Relaxed structures: Ga2AsBr

The amount of S in strained Ga2AsBr was varied, by putting it in place of one Br atom in cells of 28 and 16 atoms. In each cell the atoms and the lattice normal to the strained plane relaxed.

Ga2AsBr (R3m), under -0.5% of biaxial strain in the (0001) plane (on the ordered crystal's own axes), relaxed in rev-vdW-DF2 (VASP):
{"group": "R3m", "cell": {"a": 4.024, "c": 24.022}, "sites": [["As", "3a", 0, 0, 0.2414], ["Br", "3a", 0, 0, 0.7749], ["Ga", "3a", 0, 0, 0.0465], ["Ga", "3a", 0, 0, 0.9373]]}

S substituting for Br in Ga2AsBr (R3m), under -0.5% of biaxial strain in the (0001) plane (on the ordered crystal's own axes), 14.3% S, relaxed in rev-vdW-DF2 (VASP):
{"group": "R3", "cell": {"a": 10.648, "c": 23.442}, "sites": [["As", "3a", 0, 0, 0.236], ["As", "9b", 0.045, 0.8043, 0.9041], ["As", "9b", 0.1467, 0.4338, 0.243], ["Br", "9b", 0.0557, 0.81, 0.4429], ["Br", "9b", 0.1387, 0.4205, 0.773], ["Ga", "3a", 0, 0, 0.0428], ["Ga", "3a", 0, 0, 0.9296], ["Ga", "9b", 0.0404, 0.8278, 0.7183], ["Ga", "9b", 0.048, 0.8068, 0.6121], ["Ga", "9b", 0.1419, 0.4284, 0.9345], ["Ga", "9b", 0.1471, 0.4291, 0.046], ["S", "3a", 0, 0, 0.7703]]}

S substituting for Br in Ga2AsBr (R3m), under -0.5% of biaxial strain in the (0001) plane (on the ordered crystal's own axes), 25% S, relaxed in rev-vdW-DF2 (VASP):
{"group": "R3m", "cell": {"a": 8.049, "c": 22.972}, "sites": [["As", "3a", 0, 0, 0.2352], ["As", "9b", 0.008, 0.504, 0.2405], ["Br", "9b", 0.1686, 0.3372, 0.1075], ["Ga", "3a", 0, 0, 0.0434], ["Ga", "3a", 0, 0, 0.9296], ["Ga", "9b", 0.009, 0.5045, 0.9419], ["Ga", "9b", 0.1823, 0.3646, 0.3839], ["S", "3a", 0, 0, 0.7704]]}
